Relaxed structures: MoRuCoAl9

One point defect at a time was put into MoRuCoAl9: Mo-on-Al antisite (site 3 of 5); Al vacancy (site 4 of 5). The perfect cell has 36 atoms. Its lattice was held, and the atoms relaxed.

MoRuCoAl9 (P1), spin-polarized, relaxed in PBEsol:
36
Lattice="0 8.4066 0 -7.2803 4.2033 0 0 -2.8022 8.4601" pbc="T T T"
Co -2.427 1.401 0.091
Co -4.854 5.604 0.091
Co 0 5.604 0.091
Al -0.825 1.388 2.007
Al -3.217 2.795 2.007
Al -5.666 4.224 2.007
Al -0.812 4.223 2.007
Al -3.252 5.591 2.007
Al -5.643 6.998 2.007
Al -0.79 6.998 2.007
Al -3.239 8.427 2.007
Al -5.679 9.795 2.007
Al -2.427 1.401 4.203
Mo -4.854 2.802 4.196
Mo 0 2.802 4.196
Al -4.854 5.605 4.203
Al 0 5.605 4.203
Mo -2.427 7.005 4.196
Al 0 -0.001 4.297
Al -2.427 4.203 4.297
Al -4.853 8.406 4.297
Al -1.723 -0.058 6.453
Al -4.042 1.522 6.453
Al -6.368 2.74 6.453
Al -1.515 2.74 6.453
Al -4.15 4.146 6.453
Al -6.469 5.725 6.453
Al -1.615 5.725 6.453
Al -3.941 6.943 6.453
Al -6.577 8.349 6.453
Al 0 0 8.39
Ru -2.427 1.401 8.431
Al -2.427 4.204 8.39
Ru -4.854 5.604 8.431
Ru 0 5.604 8.431
Al -4.853 8.407 8.39

A neutral Mo-on-Al antisite (site 3 of 5) in MoRuCoAl9 (P1), 36-atom cell, spin-polarized, relaxed in PBEsol:
36
Lattice="0 8.4066 0 -7.2803 4.2033 0 0 -2.8022 8.4601" pbc="T T T"
Co -4.853 5.635 0.035
Ru -4.856 8.422 0.029
Co -7.255 9.798 0.063
Co -2.451 9.791 0.062
Al -0.845 1.392 1.975
Al -3.203 2.779 1.992
Al -0.798 4.224 2.002
Al -5.664 4.252 1.99
Al -3.273 5.579 2.005
Al -5.635 6.99 2.016
Al -0.8 6.983 1.991
Al -3.233 8.431 2.001
Al -5.682 9.808 2.016
Al -2.422 1.398 4.203
Mo -4.849 2.808 4.199
Mo -0.011 2.803 4.2
Mo -4.846 5.588 4.191
Al -0.007 5.607 4.205
Mo -2.424 7.007 4.203
Al -0.003 0.003 4.305
Al -2.421 4.202 4.317
Al -4.856 8.404 4.306
Al -4.164 4.205 6.441
Al -6.421 5.714 6.429
Al -3.978 6.922 6.438
Al -1.732 -0.07 6.47
Al -4.024 1.545 6.461
Al -6.381 2.728 6.473
Al -1.494 2.719 6.467
Al -1.621 5.714 6.485
Al -6.582 8.355 6.475
Al -4.842 0.02 8.385
Al -7.252 4.224 8.387
Al -2.463 4.166 8.391
Ru -2.416 1.393 8.451
Ru -0.009 5.6 8.451

A neutral Mo-on-Al antisite (site 3 of 5) in MoRuCoAl9 (P1), 36-atom cell, spin-polarized, relaxed in r2SCAN (doubtful):
36
Lattice="0 8.3958 0 -7.271 4.1979 0 0 -2.7986 8.4982" pbc="T T T"
Co -4.857 5.624 0.035
Ru -4.834 8.392 0.028
Co -0.004 5.609 0.065
Co -2.449 9.783 0.063
Al -0.837 1.382 1.987
Al -3.202 2.782 2.011
Al -5.659 4.24 2.006
Al -0.803 4.217 2.02
Al -3.265 5.566 2.01
Al -5.63 6.983 2.034
Al -0.799 6.985 2.012
Al -3.241 8.421 2.024
Al -5.672 9.784 2.02
Al -2.418 1.396 4.226
Mo -4.839 2.795 4.217
Mo -0.017 2.801 4.219
Mo -4.823 5.578 4.208
Al -0.001 5.599 4.223
Mo -2.418 6.994 4.224
Al -0.003 0.003 4.319
Al -2.405 4.19 4.33
Al -4.85 8.398 4.319
Al -1.721 -0.062 6.488
Al -4.02 1.532 6.493
Al -6.381 2.738 6.491
Al -1.506 2.724 6.492
Al -4.144 4.2 6.459
Al -6.409 5.701 6.456
Al -1.612 5.698 6.509
Al -3.984 6.919 6.466
Al -6.563 8.348 6.491
Al -7.259 4.231 8.43
Al -2.47 4.178 8.434
Al -4.855 8.417 8.429
Ru -2.401 1.379 8.493
Ru -7.26 9.784 8.484

A neutral Al vacancy (site 4 of 5) in MoRuCoAl9 (P1), 36-atom cell, spin-polarized, relaxed in PBEsol:
35
Lattice="0 8.4066 0 -7.2803 4.2033 0 0 -2.8022 8.4601" pbc="T T T"
Co -4.806 5.559 0.089
Co -2.488 9.789 0.1
Co -7.27 9.876 0.092
Al -0.812 1.442 1.847
Al -5.704 6.991 1.826
Al -0.784 4.202 1.852
Al -3.192 2.799 2.006
Al -5.695 4.247 2.013
Al -3.23 8.421 2.036
Al -5.681 9.778 1.99
Al -3.269 5.591 2.051
Al -0.787 7.006 2.056
Mo -0.007 2.811 4.107
Al -2.376 1.362 4.201
Mo -4.85 2.806 4.161
Al -4.912 5.634 4.211
Mo -2.427 7.001 4.198
Al -7.269 9.82 4.212
Al -2.409 4.206 4.276
Al -4.863 8.394 4.252
Al -0.002 0.011 4.403
Al -4.057 1.516 6.391
Al -1.518 2.722 6.426
Al -4.152 4.164 6.425
Al -1.603 5.716 6.446
Al -3.93 6.974 6.416
Al -6.563 8.311 6.404
Al -1.588 -0.087 6.687
Al -6.409 2.848 6.664
Al -6.557 5.608 6.7
Ru -2.502 1.464 8.431
Al -2.425 4.185 8.384
Ru -0.02 5.513 8.436
Ru -4.751 5.638 8.428
Al -4.855 8.425 8.363

A neutral Al vacancy (site 4 of 5) in MoRuCoAl9 (P1), 36-atom cell, spin-polarized, relaxed in r2SCAN (doubtful):
35
Lattice="0 8.3958 0 -7.271 4.1979 0 0 -2.7986 8.4982" pbc="T T T"
Co -2.429 1.404 0.093
Co -4.786 5.539 0.08
Co 0.001 5.691 0.092
Al -5.679 6.988 1.837
Al -0.803 1.424 1.915
Al -0.791 4.197 1.866
Al -3.193 2.792 2.022
Al -5.694 4.242 2.021
Al -5.673 9.759 2.001
Al -3.258 5.569 2.066
Al -0.784 7 2.081
Al -3.22 8.412 2.05
Mo -0.003 2.809 4.129
Al -2.379 1.369 4.216
Mo -4.846 2.803 4.175
Al -4.902 5.625 4.226
Mo -2.427 6.993 4.216
Al -7.262 9.807 4.229
Al -2.408 4.196 4.301
Al -4.862 8.383 4.268
Al -7.262 4.213 4.423
Al -4.05 1.497 6.408
Al -3.953 6.971 6.432
Al -6.558 8.318 6.428
Al -1.524 2.713 6.456
Al -4.143 4.167 6.454
Al -1.612 5.696 6.467
Al -1.595 -0.069 6.649
Al -6.415 2.836 6.687
Al -6.539 5.6 6.746
Al -2.418 4.165 8.428
Al -4.866 8.421 8.397
Ru -2.514 1.419 8.468
Ru -0.058 5.514 8.488
Ru -4.705 5.651 8.474
